Computed properties of MgGeAl2In2S8 (Cm)

MgGeAl2In2S8 was built from MgGeIn4S8 (R3m) by replacing 50% of the In by Al in an ordered pattern.

Method
Structure relaxed by r2SCAN in the program VASP. Also run on that structure: the hybrid HSE06 (VASP). Relaxed separately: PBEsol (VASP).

Computing times, on virtual CPUs of a shared AMD EPYC server
Method | k-points | One run
r2SCAN (VASP) | 6×6×6 | not given
r2SCAN (GPAW) | 6×6×6 | 15 min on 8 CPUs
PBEsol (VASP) | 6×6×6 | not given
HSE06 (VASP) | 6×6×6 | not given
One run is the wall time to compute the 14-atom cell from scratch, at fixed geometry with those k-points, plus any analysis of its bands, orbitals and charges, which differs between methods. HSE06 (VASP) takes its exact exchange from every second k-point along each axis.

The formation energy's elemental references include the S8 molecule. The density of states is a broadened average over interpolated bands, and can be 20% or more from the value at the Fermi level itself.

Structure
The crystal is monoclinic (Cm). Its primitive cell in fractional coordinates:
a, b, c = 7.445, 7.386, 7.386 Å; α, β, γ = 60.9°, 60.96°, 60.96°
Mg 0.0038 0.0001 0.0001
S 0.3583 0.3805 0.3805
S 0.8826 0.8568 0.8568
S 0.8817 0.3986 0.8492
S 0.8817 0.8492 0.3986
S 0.3941 0.8629 0.8629
S 0.3505 0.8647 0.3795
S 0.3505 0.3795 0.8647
S 0.8695 0.3657 0.3657
Ge 0.6288 0.6224 0.6224
Al 0.2367 0.2398 0.2398
Al 0.1055 0.6276 0.6276
In 0.6228 0.1167 0.6245
In 0.6228 0.6245 0.1167

Properties
Method | Band gap (eV) | Formation energy (eV/atom) | Volume per atom (Å³) | Density of states within 0.4 eV of E_F (states/eV per atom)
r2SCAN | 0.23 | −0.928 | 20.95 | n/a
HSE06 | 0.67 | n/a | n/a | n/a
PBEsol | 0.00 | −0.792 | 20.67 | 0.10

Stability
At 0 K, the machine-learned potential PET-MAD-S 1.6 finds no imaginary vibration at the zone centre. Its r2SCAN energy of mixing from MgGeIn4S8 and MgGeAl4S8 in the R3m structure is +18 meV/atom.